Relaxed structures: Ti5Hf2C2N5

In Ti5Hf2C2N5, one N atom in 10 (next to 6 Ti) was replaced by O or S. All runs used one cell of 28 atoms, in which the atoms and the lattice relaxed.

Ti5Hf2C2N5 (P-1), relaxed in r2SCAN:
{"group": "P-1", "cell": {"a": 3.096, "b": 6.887, "c": 7.53, "alpha": 111.22, "beta": 90.02, "gamma": 102.97}, "sites": [["C", "2i", 0.0696, 0.1394, 0.7089], ["Hf", "2i", 0.3608, 0.7217, 0.0714], ["N", "1d", 0.5, 0, 0], ["N", "2i", 0.2144, 0.4291, 0.1529], ["N", "2i", 0.3556, 0.7113, 0.5721], ["Ti", "1f", 0.5, 0, 0.5], ["Ti", "2i", 0.0739, 0.147, 0.2321], ["Ti", "2i", 0.2086, 0.4175, 0.6332]]}

Ti5Hf2C2N5 (P-1), relaxed in PBEsol:
{"group": "P-1", "cell": {"a": 3.074, "b": 6.842, "c": 7.48, "alpha": 111.27, "beta": 90.02, "gamma": 102.96}, "sites": [["C", "2i", 0.0695, 0.1391, 0.7076], ["Hf", "2i", 0.3602, 0.7204, 0.0713], ["N", "1d", 0.5, 0, 0], ["N", "2i", 0.2146, 0.4293, 0.1546], ["N", "2i", 0.3561, 0.7123, 0.5723], ["Ti", "1f", 0.5, 0, 0.5], ["Ti", "2i", 0.0735, 0.1465, 0.2297], ["Ti", "2i", 0.2096, 0.4195, 0.6335]]}

Ti5Hf2C2N5 (P-1), relaxed in HSE06:
{"group": "P-1", "cell": {"a": 3.085, "b": 6.859, "c": 7.496, "alpha": 111.25, "beta": 90.01, "gamma": 102.97}, "sites": [["C", "2i", 0.0694, 0.139, 0.7081], ["Hf", "2i", 0.3609, 0.7215, 0.0711], ["N", "1d", 0.5, 0, 0], ["N", "2i", 0.2143, 0.4291, 0.1544], ["N", "2i", 0.3554, 0.711, 0.5724], ["Ti", "1f", 0.5, 0, 0.5], ["Ti", "2i", 0.074, 0.1465, 0.2332], ["Ti", "2i", 0.2076, 0.4159, 0.6325]]}

O substituting for N (next to 6 Ti) in Ti5Hf2C2N5 (P-1), 1 in 10, relaxed in r2SCAN:
28
Lattice="-0.0011 -6.1964 -0.0005 6.72 -1.5479 0.004 -2.8257 -3.0981 6.9862" pbc="T T T"
N -0.001 -4.649 0.016
N 0.004 -1.546 0.005
Hf 4.655 -6.197 0.495
Hf 4.625 -3.098 0.504
N 2.445 -6.191 1.082
N 2.443 -3.103 1.083
Ti 0.316 -6.29 1.572
Ti 0.312 -3.01 1.572
C 4.967 -7.74 2.038
C 4.968 -4.65 2.041
Ti 2.948 -4.647 2.55
Ti 2.884 -7.745 2.556
N 0.73 -7.745 2.994
O 0.741 -4.647 2.977
Ti 5.3 -9.291 3.499
Ti 5.253 -6.196 3.509
N 3.158 -6.189 3.99
N 3.158 -3.104 3.999
Ti 1.031 -6.278 4.458
Ti 1.022 -3.013 4.46
C -1.057 -6.196 4.948
C -1.06 -3.099 4.95
Ti 3.565 -7.734 5.392
Ti 3.553 -4.653 5.387
N 1.436 -7.748 5.914
N 1.437 -4.643 5.9
Hf -0.772 -7.745 6.504
Hf -0.73 -4.648 6.475

O substituting for N (next to 6 Ti) in Ti5Hf2C2N5 (P-1), 1 in 10, relaxed in PBEsol:
28
Lattice="-0.0016 -6.1502 -0.0003 6.6746 -1.5358 0.0024 -2.8087 -3.0754 6.9397" pbc="T T T"
N -0.001 -4.615 0.017
N 0.003 -1.535 0.002
Hf 4.613 -6.15 0.491
Hf 4.587 -3.075 0.496
N 2.424 -6.143 1.087
N 2.423 -3.081 1.088
Ti 0.315 -6.238 1.544
Ti 0.311 -2.993 1.545
C 4.93 -7.683 2.032
C 4.933 -4.614 2.034
Ti 2.847 -7.687 2.538
Ti 2.918 -4.612 2.531
N 0.717 -7.687 2.972
O 0.727 -4.613 2.956
Ti 5.265 -9.222 3.474
Ti 5.219 -6.15 3.484
N 3.143 -6.143 3.964
N 3.142 -3.081 3.974
Ti 1.034 -6.223 4.428
Ti 1.025 -2.997 4.431
C -1.052 -6.15 4.907
C -1.053 -3.076 4.909
Ti 3.536 -7.674 5.37
Ti 3.526 -4.62 5.368
N 1.428 -4.609 5.846
N 1.427 -7.69 5.864
Hf -0.721 -4.613 6.434
Hf -0.759 -7.687 6.46

O substituting for N (next to 6 Ti) in Ti5Hf2C2N5 (P-1), 1 in 10, relaxed in HSE06:
28
Lattice="-0.001 -6.1723 -0.0003 6.6942 -1.542 0.0016 -2.8174 -3.0862 6.9541" pbc="T T T"
N -0.001 -4.632 0.019
N 0.004 -1.538 0.005
Hf 4.638 -6.173 0.487
Hf 4.606 -3.087 0.498
N 2.43 -6.167 1.088
N 2.426 -3.09 1.089
Ti 0.309 -6.271 1.575
Ti 0.305 -2.992 1.574
C 4.949 -7.71 2.033
C 4.951 -4.633 2.036
Ti 2.884 -7.714 2.547
Ti 2.947 -4.627 2.542
N 0.728 -7.715 2.977
O 0.741 -4.63 2.96
Ti 5.278 -9.255 3.479
Ti 5.227 -6.172 3.492
N 3.139 -6.164 3.97
N 3.141 -3.093 3.98
Ti 1.02 -6.263 4.431
Ti 1.008 -2.993 4.43
C -1.055 -6.171 4.92
C -1.059 -3.087 4.921
Ti 3.555 -7.705 5.359
Ti 3.541 -4.635 5.353
N 1.432 -7.719 5.876
N 1.434 -4.625 5.858
Hf -0.728 -4.631 6.448
Hf -0.773 -7.715 6.476

S substituting for N (next to 6 Ti) in Ti5Hf2C2N5 (P-1), 1 in 10, relaxed in r2SCAN:
28
Lattice="-0.0001 -6.2818 -0.0013 6.7961 -1.5703 0.0093 -2.8514 -3.1395 7.053" pbc="T T T"
Hf 4.721 -6.287 0.51
Hf 4.662 -3.135 0.513
N 2.499 -6.302 1.069
N 2.493 -3.12 1.069
Ti 0.292 -6.484 1.523
Ti 0.3 -2.935 1.519
C 5.05 -4.703 2.05
C 5.01 -7.858 2.061
Ti 2.928 -7.853 2.565
Ti 3.082 -4.708 2.592
N 0.737 -7.852 3.04
S 0.741 -4.709 2.979
Ti 5.36 -9.417 3.547
Ti 5.237 -6.291 3.573
N 3.191 -6.288 4.039
N 3.219 -3.136 4.046
Ti 1.06 -6.436 4.559
Ti 1.042 -2.987 4.571
C -1.075 -6.296 5.016
C -1.078 -3.126 5.016
Ti 3.619 -7.84 5.447
Ti 3.606 -4.72 5.451
N 1.462 -7.858 6.025
N 1.459 -4.699 6.003
Hf -0.722 -4.708 6.523
Hf -0.797 -7.853 6.593
N 3.929 -9.427 7.034
N 3.936 -6.275 6.995

S substituting for N (next to 6 Ti) in Ti5Hf2C2N5 (P-1), 1 in 10, relaxed in PBEsol:
28
Lattice="-0.0003 -6.2321 -0.0007 6.7468 -1.5577 0.0071 -2.8332 -3.1154 7.003" pbc="T T T"
Hf 4.677 -6.237 0.509
Hf 4.625 -3.112 0.507
N 2.474 -6.247 1.076
N 2.47 -3.1 1.078
Ti 0.297 -6.423 1.491
Ti 0.305 -2.924 1.485
C 5.016 -4.666 2.045
C 4.974 -7.796 2.056
Ti 2.885 -7.791 2.548
Ti 3.045 -4.669 2.564
N 0.725 -7.791 3.012
S 0.725 -4.672 2.957
Ti 5.323 -9.343 3.519
Ti 5.194 -6.242 3.548
N 3.167 -6.235 4.01
N 3.196 -3.113 4.017
Ti 1.067 -6.375 4.53
Ti 1.051 -2.972 4.54
C -1.069 -6.245 4.969
C -1.068 -3.104 4.969
Ti 3.582 -7.776 5.424
Ti 3.571 -4.685 5.428
N 1.45 -4.663 5.941
N 1.453 -7.797 5.978
Hf -0.778 -7.792 6.541
Hf -0.714 -4.672 6.479
N 3.902 -6.226 6.935
N 3.902 -9.352 6.992

S substituting for N (next to 6 Ti) in Ti5Hf2C2N5 (P-1), 1 in 10, relaxed in HSE06:
28
Lattice="-0.0006 -6.2613 -0.0018 6.7679 -1.5647 0.0078 -2.8412 -3.1289 7.0172" pbc="T T T"
Hf 4.703 -6.265 0.503
Hf 4.641 -3.125 0.509
N 2.485 -6.283 1.074
N 2.476 -3.108 1.075
Ti 0.285 -6.469 1.525
Ti 0.296 -2.916 1.524
C 5.032 -4.687 2.045
C 4.99 -7.832 2.056
Ti 2.927 -7.825 2.554
Ti 3.077 -4.695 2.585
N 0.735 -7.826 3.025
S 0.738 -4.693 2.957
Ti 5.334 -9.386 3.526
Ti 5.213 -6.271 3.555
N 3.173 -6.266 4.016
N 3.201 -3.126 4.025
Ti 1.049 -6.421 4.525
Ti 1.025 -2.972 4.537
C -1.072 -6.275 4.983
C -1.076 -3.114 4.985
Ti 3.607 -7.813 5.411
Ti 3.593 -4.704 5.415
N 1.457 -7.833 5.981
N 1.456 -4.681 5.96
Hf -0.72 -4.692 6.493
Hf -0.797 -7.827 6.561
N 3.91 -9.396 6.996
N 3.918 -6.254 6.958
